Relaxed structures: In3PAsSb

Biaxial strain was applied to In3PAsSb in the (001) plane. Positive strain is tensile. Indices refer to the conventional cell of the ordered crystal (Cm). The atoms and the rest of the lattice relaxed, so that the only stress is the imposed one.

In3PAsSb (Cm), relaxed in PBE (VASP):
{"group": "Cm", "cell": {"a": 14.678, "b": 4.423, "c": 6.256, "beta": 115.21}, "sites": [["As", "2a", 0.1646, 0, 0.4142], ["In", "2a", 0.0078, 0, 0.9874], ["In", "2a", 0.1544, 0.5, 0.6486], ["In", "2a", 0.3379, 0, 0.3652], ["P", "2a", 0.0018, 0.5, 0.7536], ["Sb", "2a", 0.3336, 0.5, 0.081]]}

In3PAsSb (Cm), relaxed in PBE+D3(BJ) (GPAW):
{"group": "Cm", "cell": {"a": 14.47, "b": 4.359, "c": 6.165, "beta": 115.2}, "sites": [["As", "2a", 0.1646, 0, 0.4142], ["In", "2a", 0.0078, 0, 0.9873], ["In", "2a", 0.1544, 0.5, 0.6486], ["In", "2a", 0.3378, 0, 0.3653], ["P", "2a", 0.0018, 0.5, 0.7542], ["Sb", "2a", 0.3336, 0.5, 0.0804]]}

In3PAsSb (Cm), relaxed in r2SCAN+D3(BJ) (VASP):
{"group": "Cm", "cell": {"a": 14.437, "b": 4.354, "c": 6.149, "beta": 115.2}, "sites": [["As", "2a", 0.1644, 0, 0.4142], ["In", "2a", 0.0079, 0, 0.9875], ["In", "2a", 0.1547, 0.5, 0.6482], ["In", "2a", 0.3374, 0, 0.3651], ["P", "2a", 0.0019, 0.5, 0.7539], ["Sb", "2a", 0.3337, 0.5, 0.081]]}

In3PAsSb (Cm), relaxed in optB88-vdW (CP2K):
{"group": "Cm", "cell": {"a": 14.744, "b": 4.444, "c": 6.279, "beta": 115.2}, "sites": [["As", "2a", 0.1646, 0, 0.4143], ["In", "2a", 0.0078, 0, 0.9875], ["In", "2a", 0.1543, 0.5, 0.6486], ["In", "2a", 0.3379, 0, 0.3649], ["P", "2a", 0.0017, 0.5, 0.7539], ["Sb", "2a", 0.3336, 0.5, 0.0808]]}

In3PAsSb (Cm), +0.75% biaxial strain in the (001) plane, relaxed in PBE (VASP):
{"group": "Cm", "cell": {"a": 14.706, "b": 4.457, "c": 6.22, "beta": 114.6}, "sites": [["As", "2a", 0.165, 0, 0.9151], ["In", "2a", 0.0077, 0, 0.0281], ["In", "2a", 0.154, 0.5, 0.6596], ["In", "2a", 0.3375, 0, 0.3105], ["P", "2a", 0.0019, 0.5, 0.25], ["Sb", "2a", 0.3339, 0.5, 0.5867]]}

In3PAsSb (Cm), +0.75% biaxial strain in the (001) plane, relaxed in optB88-vdW (CP2K):
{"group": "Cm", "cell": {"a": 14.769, "b": 4.478, "c": 6.241, "beta": 114.56}, "sites": [["As", "2a", 0.1651, 0, 0.915], ["In", "2a", 0.0077, 0, 0.0281], ["In", "2a", 0.1539, 0.5, 0.6593], ["In", "2a", 0.3375, 0, 0.3108], ["P", "2a", 0.0018, 0.5, 0.2497], ["Sb", "2a", 0.3339, 0.5, 0.587]]}

In3PAsSb (Cm), +1.5% biaxial strain in the (001) plane, relaxed in PBE (VASP):
{"group": "Cm", "cell": {"a": 14.733, "b": 4.49, "c": 6.183, "beta": 113.97}, "sites": [["As", "2a", 0.1654, 0, 0.915], ["In", "2a", 0.0076, 0, 0.028], ["In", "2a", 0.1537, 0.5, 0.6591], ["In", "2a", 0.3372, 0, 0.3105], ["P", "2a", 0.0019, 0.5, 0.2501], ["Sb", "2a", 0.3342, 0.5, 0.5872]]}

In3PAsSb (Cm), +1.5% biaxial strain in the (001) plane, relaxed in optB88-vdW (CP2K):
{"group": "Cm", "cell": {"a": 14.795, "b": 4.511, "c": 6.202, "beta": 113.91}, "sites": [["As", "2a", 0.1655, 0, 0.915], ["In", "2a", 0.0077, 0, 0.0281], ["In", "2a", 0.1535, 0.5, 0.6588], ["In", "2a", 0.3372, 0, 0.3108], ["P", "2a", 0.0019, 0.5, 0.2497], ["Sb", "2a", 0.3342, 0.5, 0.5876]]}

In3PAsSb (Cm), +2.25% biaxial strain in the (001) plane, relaxed in PBE (VASP):
{"group": "Cm", "cell": {"a": 14.761, "b": 4.523, "c": 6.144, "beta": 113.32}, "sites": [["As", "2a", 0.1657, 0, 0.915], ["In", "2a", 0.0074, 0, 0.0279], ["In", "2a", 0.1534, 0.5, 0.6588], ["In", "2a", 0.3369, 0, 0.3105], ["P", "2a", 0.0021, 0.5, 0.2503], ["Sb", "2a", 0.3344, 0.5, 0.5875]]}

In3PAsSb (Cm), +2.25% biaxial strain in the (001) plane, relaxed in PBE+D3(BJ) (GPAW):
{"group": "Cm", "cell": {"a": 14.547, "b": 4.457, "c": 6.041, "beta": 113.23}, "sites": [["As", "2a", 0.1659, 0, 0.9149], ["In", "2a", 0.0074, 0, 0.0281], ["In", "2a", 0.1534, 0.5, 0.6588], ["In", "2a", 0.3367, 0, 0.31], ["P", "2a", 0.0022, 0.5, 0.2498], ["Sb", "2a", 0.3346, 0.5, 0.5884]]}

In3PAsSb (Cm), +2.25% biaxial strain in the (001) plane, relaxed in r2SCAN+D3(BJ) (VASP):
{"group": "Cm", "cell": {"a": 14.517, "b": 4.452, "c": 6.033, "beta": 113.27}, "sites": [["As", "2a", 0.1656, 0, 0.9146], ["In", "2a", 0.0075, 0, 0.0282], ["In", "2a", 0.1537, 0.5, 0.6597], ["In", "2a", 0.3364, 0, 0.3094], ["P", "2a", 0.0022, 0.5, 0.2503], ["Sb", "2a", 0.3346, 0.5, 0.5878]]}

In3PAsSb (Cm), +2.25% biaxial strain in the (001) plane, other dimensions held, relaxed in PBE (VASP):
{"group": "Cm", "cell": {"a": 14.816, "b": 4.523, "c": 6.282, "beta": 114.12}, "sites": [["As", "2a", 0.1653, 0, 0.9149], ["In", "2a", 0.0074, 0, 0.0279], ["In", "2a", 0.1538, 0.5, 0.6593], ["In", "2a", 0.3372, 0, 0.3108], ["P", "2a", 0.002, 0.5, 0.2507], ["Sb", "2a", 0.3342, 0.5, 0.5864]]}
